Relaxed structures: Ca2YZn3

The outermost plane of Ca on both faces of a (110) film of Ca2YZn3 was replaced by Mg, Sr or Ba. The film has 18 atoms in its cell. They relaxed, at the in-plane lattice that an earlier step gave it.

A (110) film of Ca2YZn3, about 8 Å thick, relaxed in PBEsol:
18
Lattice="10.8161 0 0 0 5.0434 0 0 0 18.0434" pbc="T T F"
Ca 3.562 2.522 6.39
Ca 7.254 2.522 6.39
Zn 1.657 0 6.638
Zn 9.159 0 6.638
Y 0 2.522 6.628
Zn 5.408 0 6.666
Y 0 0 9.022
Ca 3.564 0 9.022
Ca 7.252 0 9.022
Zn 1.753 2.522 9.022
Zn 5.408 2.522 9.022
Zn 9.063 2.522 9.022
Zn 1.657 0 11.405
Zn 5.408 0 11.377
Zn 9.159 0 11.405
Y 0 2.522 11.416
Ca 3.562 2.522 11.653
Ca 7.254 2.522 11.653

A (110) film of Ca2YZn3, about 8 Å thick, with Mg for the outermost Ca, relaxed in PBEsol:
18
Lattice="10.8161 0 0 0 5.0434 0 0 0 18.2619" pbc="T T F"
Zn 1.843 0 6.761
Zn 5.408 0 6.782
Zn 8.973 0 6.761
Y 0 2.522 6.833
Mg 3.587 2.522 6.878
Mg 7.229 2.522 6.878
Y 0 0 9.131
Ca 3.584 0 9.131
Ca 7.232 0 9.131
Zn 1.804 2.522 9.131
Zn 5.408 2.522 9.131
Zn 9.012 2.522 9.131
Y 0 2.522 11.429
Mg 3.587 2.522 11.384
Mg 7.229 2.522 11.384
Zn 1.843 0 11.501
Zn 5.408 0 11.48
Zn 8.973 0 11.501

A (110) film of Ca2YZn3, about 8 Å thick, with Sr for the outermost Ca, relaxed in PBEsol:
18
Lattice="10.8161 0 0 0 5.0434 0 0 0 18.2619" pbc="T T F"
Sr 3.521 2.522 6.215
Sr 7.295 2.522 6.215
Zn 1.559 0 6.702
Zn 9.257 0 6.702
Y 0 2.522 6.724
Zn 5.408 0 6.829
Y 0 0 9.131
Ca 3.519 0 9.131
Ca 7.297 0 9.131
Zn 1.735 2.522 9.131
Zn 5.408 2.522 9.131
Zn 9.081 2.522 9.131
Zn 5.408 0 11.433
Y 0 2.522 11.538
Zn 1.559 0 11.56
Zn 9.257 0 11.56
Sr 3.521 2.522 12.047
Sr 7.295 2.522 12.047

A (110) film of Ca2YZn3, about 8 Å thick, with Ba for the outermost Ca, relaxed in PBEsol:
18
Lattice="10.8161 0 0 0 5.0434 0 0 0 18.2619" pbc="T T F"
Ba 3.504 2.522 6.005
Ba 7.313 2.522 6.005
Zn 1.511 0 6.691
Zn 9.305 0 6.691
Y 0 2.522 6.705
Zn 5.408 0 6.852
Y 0 0 9.131
Ca 3.503 0 9.131
Ca 7.314 0 9.131
Zn 1.714 2.522 9.131
Zn 5.408 2.522 9.131
Zn 9.102 2.522 9.131
Zn 5.408 0 11.41
Zn 1.511 0 11.571
Zn 9.305 0 11.571
Y 0 2.522 11.557
Ba 3.504 2.522 12.257
Ba 7.313 2.522 12.257
